Relaxed structures: CuCl2

Shear strain was applied to CuCl2 between [100] and [010]. The strain is the decrease of the right angle between them, in hundredths of a radian. Only the atoms relaxed in the strained cells.

CuCl2 (C2/m), +1.5% shear strain between [100] and [010], spin-polarized, relaxed in rev-vdW-DF2 (VASP):
{"group": "P-1", "cell": {"a": 3.321, "b": 3.772, "c": 5.918, "alpha": 81.16, "beta": 73.74, "gamma": 64.74}, "sites": [["Cl", "2i", 0.2769, 0.2098, 0.2416], ["Cu", "1a", 0, 0, 0]]}

CuCl2 (C2/m), +3% shear strain between [100] and [010], spin-polarized, relaxed in rev-vdW-DF2 (VASP):
{"group": "P-1", "cell": {"a": 3.321, "b": 3.749, "c": 5.917, "alpha": 81.34, "beta": 73.76, "gamma": 65.44}, "sites": [["Cl", "2i", 0.2803, 0.2094, 0.2417], ["Cu", "1a", 0, 0, 0]]}

CuCl2 (C2/m), +4.5% shear strain between [100] and [010], spin-polarized, relaxed in rev-vdW-DF2 (VASP):
{"group": "P-1", "cell": {"a": 3.322, "b": 3.727, "c": 5.917, "alpha": 81.52, "beta": 73.79, "gamma": 66.14}, "sites": [["Cl", "2i", 0.2831, 0.2088, 0.2419], ["Cu", "1a", 0, 0, 0]]}
